Relaxed structures: AgAlS2

In AgAlS2, every Al atom was replaced by Sc or Ga. Each began in the structure of AgAlS2, and the atoms and the lattice relaxed within its symmetry.

AgAlS2 (P3m1), relaxed in WC (GPAW):
{"group": "P3m1", "cell": {"a": 3.499, "c": 6.769}, "sites": [["Ag", "1a", 0, 0, 0.0003], ["Al", "1b", "1/3", "2/3", 0.4632], ["S", "1a", 0, 0, 0.6467], ["S", "1c", "2/3", "1/3", 0.2548]]}

AgAlS2 (P3m1), relaxed in OFR2 (VASP):
{"group": "P3m1", "cell": {"a": 3.498, "c": 6.802}, "sites": [["Ag", "1a", 0, 0, 0.9993], ["Al", "1b", "1/3", "2/3", 0.4631], ["S", "1a", 0, 0, 0.6455], ["S", "1c", "2/3", "1/3", 0.2571]]}

AgAlS2 (P3m1), relaxed in r2SCAN+rVV10 (our DFT code):
{"group": "P3m1", "cell": {"a": 3.501, "c": 6.832}, "sites": [["Ag", "1a", 0, 0, 0.9982], ["Al", "1b", "1/3", "2/3", 0.4632], ["S", "1a", 0, 0, 0.645], ["S", "1c", "2/3", "1/3", 0.2586]]}

AgAlS2 (P3m1), relaxed in B3LYP (our DFT code):
{"group": "P3m1", "cell": {"a": 3.577, "c": 6.962}, "sites": [["Ag", "1a", 0, 0, 0.9965], ["Al", "1b", "1/3", "2/3", 0.4637], ["S", "1a", 0, 0, 0.6409], ["S", "1c", "2/3", "1/3", 0.2639]]}

AgScS2 (P3m1), relaxed in HSE06 (our DFT code):
{"group": "P3m1", "cell": {"a": 3.784, "c": 6.779}, "sites": [["Ag", "1a", 0, 0, 0.0132], ["S", "1a", 0, 0, 0.6527], ["S", "1c", "2/3", "1/3", 0.2415], ["Sc", "1b", "1/3", "2/3", 0.4577]]}

AgScS2 (P3m1), relaxed in PBEsol (our DFT code):
{"group": "P3m1", "cell": {"a": 3.758, "c": 6.559}, "sites": [["Ag", "1a", 0, 0, 0.0211], ["S", "1a", 0, 0, 0.6559], ["S", "1c", "2/3", "1/3", 0.2331], ["Sc", "1b", "1/3", "2/3", 0.4549]]}

AgScS2 (P3m1), relaxed in WC (GPAW):
{"group": "P3m1", "cell": {"a": 3.755, "c": 6.585}, "sites": [["Ag", "1a", 0, 0, 0.0198], ["S", "1a", 0, 0, 0.6558], ["S", "1c", "2/3", "1/3", 0.2341], ["Sc", "1b", "1/3", "2/3", 0.4553]]}

AgScS2 (P3m1), relaxed in OFR2 (VASP):
{"group": "P3m1", "cell": {"a": 3.756, "c": 6.672}, "sites": [["Ag", "1a", 0, 0, 0.0165], ["S", "1a", 0, 0, 0.6554], ["S", "1c", "2/3", "1/3", 0.2366], ["Sc", "1b", "1/3", "2/3", 0.4565]]}

AgScS2 (P3m1), relaxed in r2SCAN+rVV10 (our DFT code):
{"group": "P3m1", "cell": {"a": 3.76, "c": 6.728}, "sites": [["Ag", "1a", 0, 0, 0.0143], ["S", "1a", 0, 0, 0.6554], ["S", "1c", "2/3", "1/3", 0.238], ["Sc", "1b", "1/3", "2/3", 0.4573]]}

AgScS2 (P3m1), relaxed in B3LYP (our DFT code):
{"group": "P3m1", "cell": {"a": 3.836, "c": 6.905}, "sites": [["Ag", "1a", 0, 0, 0.0098], ["S", "1a", 0, 0, 0.6505], ["S", "1c", "2/3", "1/3", 0.2457], ["Sc", "1b", "1/3", "2/3", 0.459]]}

AgGaS2 (P3m1), unstable to distortion according to a learned potential, relaxed in WC (GPAW):
{"group": "P3m1", "cell": {"a": 3.556, "c": 6.766}, "sites": [["Ag", "1a", 0, 0, 0.0045], ["Ga", "1b", "1/3", "2/3", 0.464], ["S", "1a", 0, 0, 0.6508], ["S", "1c", "2/3", "1/3", 0.2457]]}

AgGaS2 (P3m1), unstable to distortion according to a learned potential, relaxed in OFR2 (VASP):
{"group": "P3m1", "cell": {"a": 3.545, "c": 6.794}, "sites": [["Ag", "1a", 0, 0, 0.0029], ["Ga", "1b", "1/3", "2/3", 0.4644], ["S", "1a", 0, 0, 0.6487], ["S", "1c", "2/3", "1/3", 0.2489]]}

AgGaS2 (P3m1), unstable to distortion according to a learned potential, relaxed in r2SCAN+rVV10 (our DFT code):
{"group": "P3m1", "cell": {"a": 3.549, "c": 6.826}, "sites": [["Ag", "1a", 0, 0, 0.0019], ["Ga", "1b", "1/3", "2/3", 0.4643], ["S", "1a", 0, 0, 0.6482], ["S", "1c", "2/3", "1/3", 0.2506]]}

AgGaS2 (P3m1), unstable to distortion according to a learned potential, relaxed in B3LYP (our DFT code):
{"group": "P3m1", "cell": {"a": 3.652, "c": 6.958}, "sites": [["Ag", "1a", 0, 0, 0.0012], ["Ga", "1b", "1/3", "2/3", 0.4648], ["S", "1a", 0, 0, 0.6445], ["S", "1c", "2/3", "1/3", 0.2545]]}

AgGaS2 (P3m1), held on the lattice of AgAlS2, relaxed in HSE06 (our DFT code):
{"group": "P3m1", "cell": {"a": 3.519, "c": 6.858}, "sites": [["Ag", "1a", 0, 0, 0.0006], ["Ga", "1b", "1/3", "2/3", 0.464], ["S", "1a", 0, 0, 0.6474], ["S", "1c", "2/3", "1/3", 0.253]]}

AgGaS2 (P3m1), held on the lattice of AgAlS2, relaxed in PBEsol (our DFT code):
{"group": "P3m1", "cell": {"a": 3.496, "c": 6.754}, "sites": [["Ag", "1a", 0, 0, 0.0029], ["Ga", "1b", "1/3", "2/3", 0.4644], ["S", "1a", 0, 0, 0.6511], ["S", "1c", "2/3", "1/3", 0.2465]]}

AgGaS2 (P3m1), held on the lattice of AgAlS2, relaxed in r2SCAN (our DFT code):
{"group": "P3m1", "cell": {"a": 3.517, "c": 6.853}, "sites": [["Ag", "1a", 0, 0, 0.0007], ["Ga", "1b", "1/3", "2/3", 0.4643], ["S", "1a", 0, 0, 0.6487], ["S", "1c", "2/3", "1/3", 0.2513]]}

AgGaS2 (P3m1), held on the lattice of AgAlS2, relaxed in WC (GPAW):
{"group": "P3m1", "cell": {"a": 3.499, "c": 6.769}, "sites": [["Ag", "1a", 0, 0, 0.003], ["Ga", "1b", "1/3", "2/3", 0.4639], ["S", "1a", 0, 0, 0.6522], ["S", "1c", "2/3", "1/3", 0.2458]]}

AgGaS2 (P3m1), held on the lattice of AgAlS2, relaxed in OFR2 (VASP):
{"group": "P3m1", "cell": {"a": 3.498, "c": 6.802}, "sites": [["Ag", "1a", 0, 0, 0.0017], ["Ga", "1b", "1/3", "2/3", 0.4643], ["S", "1a", 0, 0, 0.6499], ["S", "1c", "2/3", "1/3", 0.2491]]}

AgGaS2 (P3m1), held on the lattice of AgAlS2, relaxed in r2SCAN+rVV10 (our DFT code):
{"group": "P3m1", "cell": {"a": 3.501, "c": 6.832}, "sites": [["Ag", "1a", 0, 0, 0.0007], ["Ga", "1b", "1/3", "2/3", 0.4643], ["S", "1a", 0, 0, 0.6494], ["S", "1c", "2/3", "1/3", 0.2507]]}

AgGaS2 (P3m1), held on the lattice of AgAlS2, relaxed in B3LYP (our DFT code):
{"group": "P3m1", "cell": {"a": 3.577, "c": 6.962}, "sites": [["Ag", "1a", 0, 0, 0.9996], ["Ga", "1b", "1/3", "2/3", 0.4647], ["S", "1a", 0, 0, 0.6463], ["S", "1c", "2/3", "1/3", 0.2544]]}
